Tetragonal Ru2PO5 from first principles

Ru2PO5 was modelled from Fe2PO5 (C2/c) by replacing Fe by Ru.

How was it computed?
The geometry is from r2SCAN (VASP, 520 eV cutoff) under symmetry constraints. Values from PBEsol (VASP) and the machine-learned potential CHGNet 0.3.0 follow a separate relaxation.

Computing times, on virtual CPUs of a shared Intel Xeon server
Method | k-points | One run
r2SCAN (VASP) | 6×6×6 | not given
PBEsol (VASP) | 6×6×6 | not given
SCAN+rVV10 (VASP) | 6×6×6 | not given
CHGNet 0.3.0 | n/a | under 1 s on 1 CPU
PBEsol+DMFT (w2dynamics) | 6×6×6 | 8.8 min on 8 CPUs
One run is the wall time to compute the 16-atom cell from scratch, at fixed geometry with those k-points, plus any analysis of its bands, orbitals and charges, which differs between methods. DMFT's k-points and times are for primitive cells, which can have fewer atoms, and one run covers its bands and all the iterations of its loop.

In a related crystal, the reflectance at 589 nm and refractive index at 589 nm still moved on a denser k-mesh. The formation energy's elemental references include orthorhombic P. Optical values are for the mean permittivity over polarisations, from direct transitions, broadened by 0.1 eV or more, and lack excitons, local fields and phonons. They have a k-mesh of their own (8×8×8), which can leave them a few per cent off. Free electrons have Gaussian fillings of 0.2 eV here, and an assumed damping of 0.1 eV. In tests on known metals, the reflectance of orange or red light was typically 5 points off, but up to 30 in coloured ones such as copper and gold.

Where are the atoms?
The crystal is tetragonal (I41/amd). Its primitive cell in extended XYZ format, in Å:
16
Lattice="3.8078 -3.8078 -0.0132 3.8078 3.8078 -0.0132 -3.7859 0 6.3197" pbc="T T T"
O 2.861 2.856 1.567
O 0.968 -2.856 4.727
O 3.767 -1.861 0.737
O 0.063 1.861 5.556
O 1.956 -1.861 2.396
O 1.874 1.861 3.897
O 3.773 -0.043 2.39
O 0.057 0.043 3.903
O 1.95 -0.043 0.743
O 1.88 0.043 5.55
P 2.861 -0.952 1.567
P 0.968 0.952 4.727
Ru 0 0 0
Ru -1.893 0 3.16
Ru 1.904 1.904 -0.007
Ru 0.011 -1.904 3.153

What does the calculation predict?
Method | Formation energy (eV/atom) | Volume per atom (Å³) | Reflectance at 589 nm (%) | Refractive index at 589 nm
r2SCAN | −1.474 | 11.43 | 23.7 | 2.70
PBEsol | −1.297 | 11.25 | 36.1 | 2.76
CHGNet 0.3.0 | n/a | 11.62 | n/a | n/a

It has no band gap in r2SCAN, and the states at the Fermi level are mainly Ru d. The hybrid HSE06 in the program VASP has no result, as it failed a test of convergence. Dynamical mean-field theory (PBEsol+DMFT in w2dynamics; U = 4.8 eV and J = 0.62 eV on Ru d; a static U of 8 eV on O p and 2 eV on P p) describes the paramagnet at 600 K. Such results depend on U and J, and some true Mott insulators stay metals. The paramagnet is a Fermi liquid. It has a mass enhancement of 1.3 and no large unscreened d moment.

What is known of its stability?
At 0 K, CHGNet 0.3.0 finds it unstable, with imaginary vibration at the zone centre (down to 175i cm⁻¹).